Computed properties of MgNbPt2 (P4/mmm)

The starting structure is a calculated one from the Open Quantum Materials Database.

How was it computed?
Our DFT code relaxed the cell in r2SCAN, with our DFT code's soft PAW datasets, plane waves to 500 eV, Gaussian smearing of 0.1 eV. That geometry also served for the hybrid HSE06 (our DFT code). A copy was also relaxed with PBEsol (our DFT code) and the machine-learned potential PET-OMat-S.

Computing times, on virtual CPUs of a shared AMD EPYC server
Method | k-points | One run
r2SCAN (our DFT code) | 14×14×5 | 43 s on 1 CPU
r2SCAN (VASP) | 14×14×5 | not given
PBEsol (our DFT code) | 14×14×5 | 28 s on 1 CPU
MS-PBEl (VASP) | 14×14×5 | not given
r2SCAN+SOC (our DFT code) | 14×14×5 | 60 s on 1 CPU
HSE06 (our DFT code) | 13×13×5 | 30 s on 6 CPUs
PET-OMat-S | n/a | under 1 s on 1 CPU
One run is the wall time to compute the 4-atom cell from scratch, at fixed geometry with those k-points, plus any analysis of its bands, orbitals and charges, which differs between methods.

HSE06 tends to make a metal's bands too wide and its moments too large, so a GGA is often nearer to measurement. The density of states is a broadened average over interpolated bands, and can be 20% or more from the value at the Fermi level itself.

Where are the atoms?
data_MgNbPt2
_symmetry_space_group_name_H-M 'P4/mmm'
_symmetry_Int_Tables_number 123
_cell_length_a 2.879
_cell_length_b 2.879
_cell_length_c 7.638
_cell_angle_alpha 90
_cell_angle_beta 90
_cell_angle_gamma 90
loop_
_atom_site_label
_atom_site_fract_x
_atom_site_fract_y
_atom_site_fract_z
Mg1 0 0 0
Nb1 0 0 0.5
Pt1 0.5 0.5 0.2454

What does the calculation predict?
Property | r2SCAN | HSE06 | PBEsol | PET-OMat-S
Formation energy (eV/atom) | −0.810 | n/a | −0.757 | −0.732
Volume per atom (Å³) | 15.82 | n/a | 15.62 | 16.17
Bulk modulus (GPa) | n/a | n/a | 177 | 158
Density of states at E_F (states/eV per atom) | 0.37 | 0.29 | 0.39 | n/a
Shear modulus (GPa) | n/a | n/a | 97 | 85
Debye temperature from elasticity (K) | n/a | n/a | 355 | 335
Highest phonon at Γ (cm⁻¹) | n/a | n/a | 298 | 298

It has no band gap in r2SCAN, and the states at the Fermi level are mainly Nb d and Pt d. It has none in HSE06 either. Local-orbital optB88-vdW in the program CP2K has no result, as it failed a test of convergence.

What is known of its stability?
At 0 K, PBEsol finds no imaginary vibration at the zone centre.